Relaxed structures: Hf3InN4

In Hf3InN4, one N atom in 16 (next to 6 Hf) was replaced by C, O or P. All runs used one cell of 32 atoms, in which the atoms and the lattice relaxed.

C substituting for N (next to 6 Hf) in Hf3InN4 (Pm-3m), 1 in 16, relaxed in PBE:
{"group": "Im-3m", "cell": {"a": 9.229}, "sites": [["C", "2a", 0, 0, 0], ["Hf", "12d", 0, 0.25, 0.5], ["Hf", "12e", 0, 0, 0.2462], ["In", "8c", 0.25, 0.25, 0.25], ["N", "6b", 0, 0, 0.5], ["N", "24h", 0, 0.2509, 0.2509]]}

O substituting for N (next to 6 Hf) in Hf3InN4 (Pm-3m), 1 in 16, relaxed in PBE:
{"group": "Im-3m", "cell": {"a": 9.231}, "sites": [["Hf", "12d", 0, 0.25, 0.5], ["Hf", "12e", 0, 0, 0.2648], ["In", "8c", 0.25, 0.25, 0.25], ["N", "6b", 0, 0, 0.5], ["N", "24h", 0, 0.2479, 0.2479], ["O", "2a", 0, 0, 0]]}

P substituting for N (next to 6 Hf) in Hf3InN4 (Pm-3m), 1 in 16, relaxed in PBE:
{"group": "Im-3m", "cell": {"a": 9.321}, "sites": [["Hf", "12d", 0, 0.25, 0.5], ["Hf", "12e", 0, 0, 0.2652], ["In", "8c", 0.25, 0.25, 0.25], ["N", "6b", 0, 0, 0.5], ["N", "24h", 0, 0.2519, 0.2519], ["P", "2a", 0, 0, 0]]}
